Relaxed structures: BaSrTi2O6

In BaSrTi2O6, one O atom in 18 (5-fold site) was replaced by F or P. All runs used one cell of 30 atoms, in which the atoms and the lattice relaxed.

F substituting for O (5-fold site) in BaSrTi2O6 (R3m), 1 in 18, relaxed in PBEsol (Quantum ESPRESSO):
30
Lattice="-2.8199 4.8354 -0.0288 2.7776 4.8109 0 -0.0707 0.0408 -13.7008" pbc="T T T"
O -0.118 4.885 -13.674
Ba 2.681 4.867 -13.693
O 1.265 7.281 -13.674
O 1.285 2.465 -13.622
Ti -0.163 6.509 -12.589
Sr -0.126 3.28 -11.467
O -1.489 5.65 -11.375
O 1.303 5.662 -11.392
O -0.082 8.087 -11.375
Ti 2.596 4.916 -10.339
O -0.053 1.633 -9.1
O 1.337 4.04 -9.1
F -1.461 4.051 -9.116
Ba -0.075 6.458 -9.113
Ti 0.074 3.165 -7.856
O -1.437 2.455 -6.854
O -0.067 4.828 -6.854
Sr -2.803 4.826 -6.759
O -1.451 7.253 -6.835
Ti 0.01 6.409 -5.634
O -1.415 5.635 -4.554
O 1.386 5.614 -4.579
O -0.032 8.029 -4.554
Ba -0.013 3.215 -4.504
Ti -2.814 4.832 -3.392
O -1.429 4.033 -2.263
Sr -0.042 6.439 -2.261
O -0.019 1.615 -2.249
O 1.37 4.02 -2.249
Ti -0.048 3.235 -1.13

P substituting for O (5-fold site) in BaSrTi2O6 (R3m), 1 in 18, spin-polarized, relaxed in PBEsol (Quantum ESPRESSO):
30
Lattice="-2.8626 4.8897 -0.073 2.8033 4.8555 0 -0.1805 0.1042 -13.9883" pbc="T T T"
O -0.257 5.006 -13.951
O 1.143 7.431 -13.951
Ti -0.297 6.646 -12.995
Sr -0.204 3.355 -11.897
O -1.826 5.921 -11.797
O -0.434 8.332 -11.797
O 1.028 5.881 -11.622
Ti 2.504 5.028 -10.743
Ba -0.115 6.54 -9.353
P -1.587 4.153 -9.305
O -0.109 1.682 -9.216
O 1.292 4.109 -9.216
Ti 0.165 3.142 -8.098
O -1.382 7.272 -6.938
O -1.373 2.373 -6.809
Sr -2.923 4.925 -6.838
O 0.062 4.858 -6.809
Ti 0.041 6.451 -5.875
Ba -0.019 3.248 -4.613
O -1.495 5.699 -4.587
O -0.077 8.156 -4.587
O 1.361 5.688 -4.508
Ti -2.867 4.893 -3.588
Sr -0.063 6.511 -2.418
O -0.069 1.671 -2.263
O -1.473 4.088 -2.293
O 1.322 4.08 -2.263
Ti -0.054 3.268 -1.273
Ba 2.751 4.886 -0.07
O 1.377 2.442 -0.032
